Orthorhombic Ir2RuFe6Ni3 from first principles

This crystal was derived from RuFe2Ni (P4/mmm; itself made from CoFe by substitution) by replacing 66.7% of the Ru by Ir in an ordered pattern.

How was it computed?
We optimised the atoms and lattice with plane-wave PBEsol, keeping the symmetry. We then ran r2SCAN on the result. For comparison we relaxed it with the machine-learned potential SevenNet-l3i5.

Computing times, on virtual CPUs of a shared Intel Xeon (Granite Rapids) server
Method | k-points | One run
PBEsol | 7×6×7 | 2.2 min on 6 CPUs
r2SCAN | 7×6×7 | 3.8 min on 4 CPUs
SevenNet-l3i5 | n/a | 1 s on 1 CPU
One run is the wall time to compute the 12-atom cell from scratch, at fixed geometry with those k-points, plus any analysis of its bands, orbitals and charges, which differs between methods.

A machine-learned potential finds that this structure, once disturbed, distorts and gains at least 45 meV per atom. The density of states is a broadened average over interpolated bands, and can be 20% or more from the value at the Fermi level itself. The spins were started parallel, and another order may lie lower. The k-mesh alone can make changes of about 3% in the density of states, so its trend here is hardly resolved. A review of the runs doubts the density of states, as the average over energy may be far from the value at the Fermi level itself, and can even change the other way.

Where are the atoms?
The crystal is orthorhombic (Cmmm). Its primitive cell in extended XYZ format, in Å:
12
Lattice="0 -4.2304 0 -5.2485 0 0 0 2.1152 -6.3451" pbc="T T T"
Fe -1.201 0 -0.012
Fe -1.201 0 -4.218
Fe -1.198 -2.115 -2.115
Fe -4.048 0 -0.012
Fe -4.048 0 -4.218
Fe -4.05 -2.115 -2.115
Ni 0 0 -6.337
Ni 0 -2.115 -4.239
Ni 0 0 -2.115
Ir -2.624 -2.115 -0.006
Ir -2.624 -2.115 -4.224
Ru -2.624 0 -2.115

What does the calculation predict?
Property | PBEsol | SevenNet-l3i5 | r2SCAN
Formation energy (eV/atom) | 0.106 | −0.045 | n/a
Spin moment per atom (μB) | 1.43 | n/a | 1.93
Volume per atom (Å³) | 11.74 | 12.34 | n/a
Density of states within 0.4 eV of E_F (states/eV per atom) | 1.30 | n/a | 0.84

It has no band gap in PBEsol.

What is known of its stability?
At 0 K, SevenNet-l3i5 finds it unstable, with imaginary vibration at the zone centre (down to 41i cm⁻¹). In PBEsol it is unstable against its elements.